Relaxed structures: AgGaS2

Hydrostatic pressure was applied to AgGaS2. The atoms and the lattice relaxed at each pressure.

AgGaS2 (I-42d), at 1 GPa, relaxed in PBEsol:
{"group": "I-42d", "cell": {"a": 5.63, "c": 10.437}, "sites": [["Ag", "4a", 0, 0, 0], ["Ga", "4b", 0, 0, 0.5], ["S", "8d", 0.2187, 0.25, 0.625]]}

AgGaS2 (I-42d), at 2 GPa, relaxed in PBEsol:
{"group": "I-42d", "cell": {"a": 5.611, "c": 10.378}, "sites": [["Ag", "4a", 0, 0, 0], ["Ga", "4b", 0, 0, 0.5], ["S", "8d", 0.2192, 0.25, 0.625]]}

AgGaS2 (I-42d), at 4 GPa, relaxed in PBEsol:
{"group": "I-42d", "cell": {"a": 5.577, "c": 10.262}, "sites": [["Ag", "4a", 0, 0, 0], ["Ga", "4b", 0, 0, 0.5], ["S", "8d", 0.2199, 0.25, 0.625]]}
